Computed properties of Li2MgSnS4 (P2/m)

This crystal was derived from Li2MgZrSe4 (P2/m) by replacing Zr by Sn, then replacing Se by S.

Our DFT code relaxed the cell in r2SCAN, with our DFT code's soft PAW datasets, plane waves to 500 eV, Gaussian smearing of 0.1 eV. A copy was also relaxed with the hybrid HSE06 (our DFT code) and PBEsol (our DFT code).

Computing times, on virtual CPUs of a shared Intel Xeon server
Method | k-points | One run
r2SCAN (our DFT code) | 4×7×4 | 4.1 min on 1 CPU
PBEsol (our DFT code) | 4×7×4 | 49 s on 1 CPU
r2SCAN+SOC (our DFT code) | 4×7×4 | 2.3 min on 1 CPU
HSE06 (our DFT code) | 4×7×4 | 86 s on 2 CPUs
HISS (our DFT code) | 4×7×4 | 91 s on 2 CPUs
One run is the wall time to compute the 8-atom cell from scratch, at fixed geometry with those k-points, plus any analysis of its bands, orbitals and charges, which differs between methods.

The formation energy's elemental references include the S8 molecule.

The crystal is monoclinic (P2/m). Its primitive cell in JSON:
{"lattice_angstrom": [[6.3735, 0.0, 0.0021], [0.0, 3.7004, 0.0], [-2.0905, 0.0, 6.1213]], "species": ["Li", "Li", "Mg", "S", "S", "S", "S", "Sn"], "fractional": [[0.0, 0.0, 0.0], [0.5, 0.5, 0.0], [0.0, 0.5, 0.5], [0.2546, 0.0, 0.7333], [0.7454, 0.0, 0.2667], [0.2531, 0.5, 0.2558], [0.7469, 0.5, 0.7442], [0.5, 0.0, 0.5]]}

At 0 K, r2SCAN finds no imaginary vibration at the zone centre.

Property | r2SCAN | HSE06 | PBEsol
Band gap (eV) | 0.94 | 1.51 | 0.49
Formation energy (eV/atom) | −1.210 | −1.122 | −1.078
Volume per atom (Å³) | 18.05 | 17.90 | 17.64
Harmonic-mean electron mass (m_e) | 0.441 | 0.424 | 0.449
Harmonic-mean hole mass (m_e) | n/a | 0.74 | n/a

In r2SCAN the gap is indirect; the valence edge is mainly S p; the conduction edge is mainly S p and Sn s. Local-orbital vdW-DF2 in the program SIESTA disagrees on the volume per atom, giving 19.94 Å³. The hybrid HISS in our DFT code disagrees on the band gap, giving 1.98 eV.